Relaxed structures: Al2TaNbO8

One point defect at a time was put into Al2TaNbO8: O vacancy (site 6 of 8); Al vacancy (site 1 of 2); He interstitial. The perfect cell has 36 atoms. Its lattice was held, and the atoms relaxed.

A neutral O vacancy (site 6 of 8) in Al2TaNbO8 (Cm), 36-atom cell, spin-polarized, relaxed in HSE06:
35
Lattice="1.9588 -3.7706 -6.142 -4.0995 1.8853 -6.1461 6.0583 5.6559 0.0041" pbc="T T T"
Nb -1.343 -1.883 -10.866
O -0.783 0.05 -10.931
O 1.343 0.012 -9.369
O 1.263 3.765 -9.372
Ta 1.142 0.009 -7.58
Ta 1.15 3.769 -7.576
O 0.567 -1.883 -7.489
O 0.633 1.883 -7.401
Al 4.737 -0.014 -7.217
Al -1.326 1.902 -7.236
O 2.967 3.771 -7.094
Al 4.773 3.769 -7.125
O -0.956 -0.005 -7.039
O 2.915 -0.022 -6.974
O -3.149 1.908 -7.024
O 5.111 1.89 -7.044
O -0.934 3.772 -7
O 0.988 -0.018 -5.337
O 4.874 0.012 -5.278
O -1.224 1.883 -5.281
O 7.051 1.905 -5.299
O 1.022 3.767 -5.342
O 4.873 3.759 -5.258
Al -0.842 0.01 -5.033
Al 5.214 1.866 -5.03
Al -0.828 3.781 -5.033
O 3.291 1.887 -4.914
O 3.303 5.601 -4.815
Nb 2.765 -0.006 -4.687
Nb 2.775 3.766 -4.662
O -0.649 -0.006 -3.236
O 2.617 0.058 -2.911
O 2.608 3.721 -2.897
Ta 5.235 5.649 -1.448
O 4.739 3.771 -1.255

A neutral O vacancy (site 6 of 8) in Al2TaNbO8 (Cm), 36-atom cell, spin-polarized, relaxed in PBEsol:
35
Lattice="1.9696 -3.7748 -6.1545 -4.1069 1.8874 -6.1537 6.0765 5.6621 -0.0008" pbc="T T T"
O -0.781 0.03 -10.96
Nb -1.323 -1.885 -10.902
O 1.345 0.006 -9.386
O 1.266 3.775 -9.387
Ta 1.151 0.009 -7.586
Ta 1.153 3.773 -7.581
O 0.591 -1.887 -7.474
O 0.637 1.886 -7.412
Al -1.322 1.901 -7.254
Al 4.757 -0.015 -7.241
Al 4.791 3.777 -7.17
O -0.958 -0.003 -7.055
O 5.135 1.891 -7.058
O 2.974 3.777 -7.097
O 2.931 -0.018 -6.99
O -3.156 1.903 -7.001
O -0.943 3.774 -7.017
O 0.994 -0.016 -5.352
O 1.022 3.774 -5.357
O 4.896 0.008 -5.288
O -1.213 1.884 -5.289
O 7.085 1.901 -5.292
O 4.898 3.768 -5.276
Al -0.834 0.005 -5.046
Al 5.229 1.873 -5.044
Al -0.822 3.785 -5.042
O 3.306 1.888 -4.933
O 3.32 5.629 -4.833
Nb 2.782 -0.005 -4.707
Nb 2.794 3.773 -4.691
O -0.644 -0.007 -3.237
O 2.609 0.051 -2.916
O 2.618 3.735 -2.908
Ta 5.248 5.655 -1.448
O 4.752 3.777 -1.249

A neutral O vacancy (site 6 of 8) in Al2TaNbO8 (Cm), 36-atom cell, spin-polarized, relaxed in r2SCAN:
35
Lattice="1.967 -3.7724 -6.1617 -4.0988 1.8862 -6.1601 6.0658 5.6586 -0.0016" pbc="T T T"
O -0.77 0.042 -10.971
Nb -1.337 -1.884 -10.879
O 1.352 0.011 -9.402
O 1.27 3.769 -9.404
Ta 1.153 0.01 -7.606
Ta 1.159 3.771 -7.602
O 0.578 -1.884 -7.503
O 0.64 1.884 -7.421
Al -1.322 1.902 -7.253
Al 4.751 -0.014 -7.241
Al 4.787 3.772 -7.152
O -0.957 -0.004 -7.061
O 5.12 1.891 -7.067
O 2.978 3.773 -7.119
O 2.927 -0.021 -7
O -3.146 1.908 -7.036
O -0.936 3.773 -7.022
O 0.987 -0.018 -5.356
O 1.019 3.768 -5.362
O 4.894 0.01 -5.299
O -1.213 1.883 -5.294
O 7.062 1.906 -5.315
O 4.893 3.763 -5.281
Al 5.224 1.868 -5.052
Al -0.836 0.009 -5.05
Al -0.823 3.782 -5.05
O 3.304 1.887 -4.937
O 3.316 5.612 -4.842
Nb 2.77 -0.006 -4.701
Nb 2.78 3.768 -4.678
O -0.647 -0.007 -3.248
O 2.617 0.056 -2.912
O 2.613 3.727 -2.899
Ta 5.246 5.652 -1.46
O 4.747 3.773 -1.259

A neutral Al vacancy (site 1 of 2) in Al2TaNbO8 (Cm), 36-atom cell, spin-polarized, relaxed in HSE06:
35
Lattice="1.9588 -3.7706 -6.142 -4.0995 1.8853 -6.1461 6.0583 5.6559 0.0041" pbc="T T T"
O -0.87 0.026 -11.066
Nb -1.349 -1.901 -10.814
O 1.239 0.014 -9.396
O 1.333 3.761 -9.339
O 4.582 3.741 -9.119
Ta 1.166 -0.045 -7.606
Ta 1.166 3.769 -7.527
O 0.861 -1.885 -7.374
O 0.586 1.872 -7.396
Al 4.714 -0.095 -7.311
Al -1.349 1.998 -7.291
O -3.116 1.832 -7.053
O -0.888 0.138 -6.971
O 2.935 0.057 -7.011
O 5.158 1.752 -6.952
O -0.985 3.777 -7.026
O 2.864 3.749 -6.871
O 7.031 1.816 -5.36
O 4.84 -0.011 -5.275
O 0.986 0.068 -5.348
O -1.218 1.906 -5.276
O 0.922 3.776 -5.29
Al -0.836 0.079 -5.001
Al 5.244 1.808 -4.955
Al -0.896 3.775 -5.042
O 5.007 3.768 -5.026
O 3.325 1.906 -4.895
O 3.319 5.614 -4.917
Nb 2.713 3.775 -4.771
Nb 2.759 0.019 -4.732
O -0.664 -0.021 -3.242
O 2.619 0.045 -2.96
O 2.605 3.748 -2.972
Ta 5.276 5.693 -1.431
O 4.695 3.775 -1.269

A neutral Al vacancy (site 1 of 2) in Al2TaNbO8 (Cm), 36-atom cell, spin-polarized, relaxed in r2SCAN:
35
Lattice="1.967 -3.7724 -6.1617 -4.0988 1.8862 -6.1601 6.0658 5.6586 -0.0016" pbc="T T T"
O -0.844 0.022 -11.106
Nb -1.338 -1.899 -10.835
O 1.246 0.011 -9.432
O 1.338 3.777 -9.382
O 4.618 3.756 -9.125
Ta 1.159 -0.042 -7.633
Ta 1.185 3.773 -7.556
O 0.867 -1.887 -7.395
O 0.612 1.885 -7.432
Al 4.723 -0.086 -7.324
Al -1.342 1.984 -7.305
O -3.119 1.832 -7.068
O -0.882 0.135 -6.985
O 2.936 0.057 -7.033
O 5.172 1.754 -6.97
O -0.984 3.777 -7.045
O 2.889 3.754 -6.901
O 0.983 0.055 -5.358
O 7.043 1.828 -5.372
O 4.863 -0.004 -5.298
O -1.201 1.897 -5.291
O 0.932 3.777 -5.315
Al -0.882 3.775 -5.065
Al -0.84 0.042 -5.031
Al 5.247 1.845 -4.997
O 4.994 3.77 -5.039
O 3.327 1.901 -4.913
O 3.318 5.626 -4.935
Nb 2.731 3.777 -4.778
Nb 2.762 0.016 -4.746
O -0.679 -0.027 -3.256
O 2.626 0.031 -2.959
O 2.611 3.756 -2.966
Ta 5.272 5.693 -1.439
O 4.712 3.77 -1.282

A neutral He interstitial in Al2TaNbO8 (Cm), 36-atom cell, relaxed in HSE06:
37
Lattice="1.9588 -3.7706 -6.142 -4.0995 1.8853 -6.1461 6.0583 5.6559 0.0041" pbc="T T T"
O -0.823 0 -11.039
Nb -1.32 -1.891 -10.856
O 1.282 -0.002 -9.383
O 1.259 3.744 -9.385
He -3.109 -0.001 -9.228
O 4.622 3.741 -9.077
Ta 1.141 0 -7.588
Ta 1.137 3.766 -7.589
O 0.639 -1.882 -7.39
O 0.639 1.882 -7.393
Al 4.747 -0.001 -7.244
Al -1.313 1.89 -7.246
Al 4.747 3.767 -7.239
O -0.937 0 -7.037
O 2.924 -0.002 -6.999
O -3.136 1.888 -7.011
O 5.124 1.884 -7.023
O -0.936 3.773 -7.03
O 2.923 3.769 -7.008
O 1.005 0.002 -5.319
O 4.859 -0.002 -5.287
O -1.202 1.887 -5.293
O 7.065 1.882 -5.316
O 1.004 3.772 -5.328
O 4.86 3.771 -5.28
Al -0.835 0.003 -5.056
Al -0.835 3.772 -5.051
Al 5.225 1.881 -5.05
O 3.278 1.889 -4.917
O 3.278 5.652 -4.92
Nb 2.779 0.005 -4.71
Nb 2.774 3.771 -4.712
O -0.701 0.029 -3.243
O 2.662 0.028 -2.935
O 2.639 3.772 -2.937
Ta 5.236 5.661 -1.443
O 4.741 3.771 -1.27

A neutral He interstitial in Al2TaNbO8 (Cm), 36-atom cell, relaxed in PBEsol:
37
Lattice="1.9696 -3.7748 -6.1545 -4.1069 1.8874 -6.1537 6.0765 5.6621 -0.0008" pbc="T T T"
O -0.812 0 -11.065
Nb -1.313 -1.893 -10.882
O 1.292 -0.002 -9.398
O 1.269 3.748 -9.4
O 4.643 3.747 -9.094
Ta 1.149 0 -7.595
Ta 1.144 3.77 -7.596
O 0.647 -1.884 -7.397
O 0.647 1.884 -7.4
Al 4.768 -0.001 -7.26
Al -1.31 1.891 -7.257
Al 4.768 3.772 -7.255
O -0.941 0 -7.051
O 2.938 -0.002 -7.012
O -3.141 1.89 -7.019
O 5.139 1.886 -7.042
O -0.939 3.777 -7.044
O 2.937 3.774 -7.021
O 1.009 0.001 -5.33
O 4.886 -0.002 -5.298
O -1.193 1.889 -5.299
O 7.087 1.884 -5.332
O 1.008 3.777 -5.339
O 4.888 3.775 -5.291
Al -0.833 0.003 -5.064
Al 5.244 1.883 -5.063
Al -0.833 3.776 -5.06
O 3.296 1.891 -4.934
O 3.296 5.659 -4.937
Nb 2.793 0.005 -4.728
Nb 2.788 3.775 -4.73
O -0.702 0.028 -3.246
He 0.991 -1.887 -3.109
O 2.673 0.027 -2.94
O 2.65 3.776 -2.941
Ta 5.25 5.667 -1.443
O 4.756 3.775 -1.269

A neutral He interstitial in Al2TaNbO8 (Cm), 36-atom cell, relaxed in r2SCAN:
37
Lattice="1.967 -3.7724 -6.1617 -4.0988 1.8862 -6.1601 6.0658 5.6586 -0.0016" pbc="T T T"
O -0.809 0 -11.073
Nb -1.315 -1.892 -10.882
O 1.291 -0.002 -9.415
O 1.267 3.745 -9.417
O 4.636 3.742 -9.097
Ta 1.151 0 -7.614
Ta 1.147 3.767 -7.616
O 0.648 -1.883 -7.408
O 0.649 1.883 -7.411
Al 4.761 -0.001 -7.265
Al -1.306 1.89 -7.262
Al 4.761 3.77 -7.261
O -0.938 0 -7.058
O 2.936 -0.002 -7.024
O -3.132 1.888 -7.032
O 5.131 1.884 -7.049
O -0.936 3.774 -7.05
O 2.935 3.772 -7.035
O 1.004 0.001 -5.334
O 4.88 -0.002 -5.307
O -1.188 1.888 -5.308
O 7.072 1.883 -5.337
O 1.003 3.774 -5.344
O 4.882 3.773 -5.3
Al -0.831 0.003 -5.071
Al 5.236 1.882 -5.071
Al -0.831 3.774 -5.067
O 3.292 1.89 -4.939
O 3.292 5.655 -4.942
Nb 2.784 0.005 -4.723
Nb 2.778 3.773 -4.724
O -0.701 0.029 -3.255
He 0.99 -1.886 -3.111
O 2.667 0.029 -2.935
O 2.644 3.774 -2.937
Ta 5.245 5.664 -1.456
O 4.75 3.773 -1.276
